Relaxed structures: Rb2Pt3S4

Films of Rb2Pt3S4 with (110) faces were cut to different thicknesses. Each has the bulk's composition, and bare surfaces. Indices refer to the conventional cell of the ordered crystal (Fmmm). The in-plane lattice was held at the bulk's, and all atoms relaxed.

Rb2Pt3S4 (Fmmm), relaxed in r2SCAN:
{"group": "Fmmm", "cell": {"a": 6.405, "b": 10.916, "c": 13.08}, "sites": [["Pt", "4a", 0, 0, 0], ["Pt", "8e", 0.25, 0.25, 0], ["Rb", "8i", 0, 0, 0.3477], ["S", "16m", 0, 0.1676, 0.1134]]}

The (110) surface of Rb2Pt3S4 (Fmmm), 5.5 Å film, relaxed in r2SCAN:
18
Lattice="13.0766 0 0 0 6.3295 0 0 0 17.6006" pbc="T T F"
Pt 8.507 4.038 5.824
Rb 4.753 0.888 7.037
Rb 12.26 0.888 7.037
S 7.069 4.039 7.507
S 9.944 4.039 7.507
S 0.459 4.058 8.247
S 3.478 4.058 8.247
Pt 8.507 2.462 8.568
Pt 8.507 5.618 8.567
Pt 1.968 2.47 9.033
Pt 1.968 5.644 9.034
S 6.997 0.875 9.353
S 10.016 0.875 9.353
S 0.531 0.893 10.093
S 3.406 0.893 10.093
Rb 5.722 4.044 10.564
Rb 11.292 4.044 10.564
Pt 1.968 0.894 11.776

The (110) surface of Rb2Pt3S4 (Fmmm), 5.5 Å film, relaxed in PBEsol:
18
Lattice="12.8426 0 0 0 6.2925 0 0 0 17.6006" pbc="T T F"
Pt 8.354 4.008 5.888
Rb 4.752 0.875 7.026
Rb 11.957 0.875 7.026
S 6.93 4.01 7.575
S 9.779 4.01 7.575
S 0.438 4.039 8.18
S 3.429 4.039 8.18
Pt 8.354 2.448 8.631
Pt 8.354 5.574 8.629
Pt 1.933 2.455 8.969
Pt 1.933 5.622 8.972
S 6.859 0.865 9.421
S 9.85 0.865 9.421
S 0.509 0.893 10.025
S 3.357 0.893 10.025
Rb 5.536 4.029 10.575
Rb 11.173 4.029 10.575
Pt 1.933 0.896 11.713

The (110) surface of Rb2Pt3S4 (Fmmm), 8.3 Å film, relaxed in r2SCAN:
27
Lattice="13.0766 0 0 0 6.3295 0 0 0 20.3518" pbc="T T F"
S 0.463 3.238 6.792
S 3.473 3.238 6.792
Pt 1.968 1.57 7.326
Rb 6.301 1.58 7.426
Rb 10.712 1.58 7.426
Pt 1.968 4.898 7.352
Pt 8.507 4.794 7.624
S 0.465 0.075 8.363
S 3.471 0.075 8.363
S 6.958 4.866 9.266
S 10.056 4.866 9.266
Pt 1.968 0.116 10.176
Pt 8.507 0.116 10.176
Rb 0.039 3.281 10.176
Rb 3.898 3.281 10.176
Pt 8.507 3.281 10.176
S 6.958 1.696 11.086
S 10.056 1.696 11.086
S 0.465 0.157 11.989
S 3.471 0.157 11.989
Pt 8.507 1.768 12.728
Rb 6.301 4.982 12.925
Rb 10.712 4.982 12.925
Pt 1.968 1.664 13
Pt 1.968 4.992 13.026
S 0.463 3.324 13.56
S 3.473 3.324 13.56

The (110) surface of Rb2Pt3S4 (Fmmm), 8.3 Å film, relaxed in PBEsol:
27
Lattice="12.8426 0 0 0 6.2925 0 0 0 20.3518" pbc="T T F"
S 0.442 3.213 6.815
S 3.425 3.213 6.815
Pt 1.933 1.55 7.355
Rb 6.215 1.58 7.421
Rb 10.494 1.58 7.421
Pt 1.933 4.867 7.381
Pt 8.354 4.77 7.637
S 0.435 0.067 8.375
S 3.432 0.067 8.375
S 6.816 4.84 9.279
S 9.893 4.84 9.279
Pt 1.933 0.116 10.176
Pt 8.354 0.116 10.176
Rb 0.035 3.262 10.176
Rb 3.831 3.262 10.176
Pt 8.354 3.262 10.176
S 6.816 1.684 11.073
S 9.893 1.684 11.073
S 0.435 0.164 11.977
S 3.432 0.164 11.977
Pt 8.354 1.753 12.714
Rb 6.215 4.944 12.931
Rb 10.494 4.944 12.931
Pt 1.933 1.657 12.971
Pt 1.933 4.973 12.997
S 0.442 3.31 13.537
S 3.425 3.31 13.537

The (110) surface of Rb2Pt3S4 (Fmmm), 11.0 Å film, relaxed in r2SCAN:
36
Lattice="13.0766 0 0 0 6.3295 0 0 0 23.103" pbc="T T F"
S 0.464 3.29 7.033
S 3.472 3.29 7.033
Pt 8.507 4.733 7.239
Rb 6.198 1.499 7.303
Rb 10.815 1.499 7.303
Pt 1.968 1.628 7.602
Pt 1.968 4.935 7.642
S 0.481 0.123 8.672
S 3.456 0.123 8.672
S 6.994 4.789 8.928
S 10.02 4.789 8.928
Pt 8.507 0.037 9.856
Pt 8.507 3.223 9.87
Rb -0.001 3.283 10.326
Rb 3.938 3.283 10.326
Pt 1.968 0.172 10.487
S 7.019 1.633 10.772
S 9.994 1.633 10.772
S 0.481 0.229 12.331
S 3.456 0.229 12.331
Pt 8.507 1.69 12.616
Rb 6.537 4.909 12.777
Rb 10.476 4.909 12.777
Pt 1.968 1.825 13.247
Pt 1.968 4.968 13.233
S 0.456 3.402 14.175
S 3.481 3.402 14.175
S 7.019 1.739 14.431
S 9.994 1.739 14.431
Pt 8.507 0.234 15.501
Pt 8.507 3.256 15.461
Rb 4.277 0.363 15.8
Rb 12.736 0.363 15.8
Pt 1.968 3.458 15.864
S 7.003 4.902 16.07
S 10.011 4.902 16.07

The (110) surface of Rb2Pt3S4 (Fmmm), 11.0 Å film, relaxed in PBEsol:
36
Lattice="12.8426 0 0 0 6.2925 0 0 0 23.103" pbc="T T F"
S 0.446 3.253 7.049
S 3.42 3.253 7.049
Rb 6.131 1.509 7.315
Rb 10.578 1.509 7.315
Pt 8.354 4.717 7.287
Pt 1.933 1.588 7.602
Pt 1.933 4.902 7.648
S 0.453 0.108 8.674
S 3.413 0.108 8.674
S 6.846 4.775 8.963
S 9.863 4.775 8.963
Pt 8.354 0.047 9.883
Pt 8.354 3.222 9.901
Rb 0.003 3.247 10.321
Rb 3.864 3.247 10.321
Pt 1.933 0.154 10.482
S 6.877 1.633 10.791
S 9.832 1.633 10.791
S 0.456 0.218 12.312
S 3.411 0.218 12.312
Pt 8.354 1.697 12.621
Rb 6.424 4.896 12.782
Rb 10.285 4.896 12.782
Pt 1.933 1.804 13.22
Pt 1.933 4.922 13.202
S 0.425 3.368 14.14
S 3.442 3.368 14.14
S 6.874 1.743 14.429
S 9.835 1.743 14.429
Pt 8.354 0.264 15.501
Pt 8.354 3.242 15.455
Rb 4.157 0.343 15.788
Rb 12.552 0.343 15.788
Pt 1.933 3.426 15.816
S 6.868 4.891 16.054
S 9.841 4.891 16.054

The (110) surface of Rb2Pt3S4 (Fmmm), 11.0 Å film, relaxed in r2SCAN+rVV10:
36
Lattice="12.7124 0 0 0 6.3007 0 0 0 23.103" pbc="T T F"
S 0.411 3.315 7.071
S 3.416 3.315 7.071
Pt 8.27 4.662 7.229
Rb 6.06 1.469 7.272
Rb 10.48 1.469 7.272
Pt 1.914 1.655 7.638
Pt 1.914 4.956 7.682
S 0.424 0.16 8.718
S 3.403 0.16 8.718
S 6.754 4.73 8.911
S 9.786 4.73 8.911
Pt 8.27 6.296 9.839
Pt 8.27 3.171 9.857
Rb 3.832 3.3 10.358
Rb 12.707 3.3 10.358
Pt 1.914 0.207 10.524
S 6.775 1.583 10.749
S 9.764 1.583 10.749
S 0.419 0.271 12.354
S 3.408 0.271 12.354
Pt 8.27 1.647 12.579
Rb 6.351 4.854 12.745
Rb 10.189 4.854 12.745
Pt 1.914 4.983 13.246
Pt 1.914 1.859 13.264
S 0.397 3.424 14.192
S 3.43 3.424 14.192
S 6.78 1.694 14.385
S 9.759 1.694 14.385
Pt 8.27 3.199 15.421
Pt 8.27 0.199 15.465
Rb 4.123 0.384 15.831
Rb 12.416 0.384 15.831
Pt 1.914 3.493 15.874
S 6.767 4.839 16.032
S 9.772 4.839 16.032
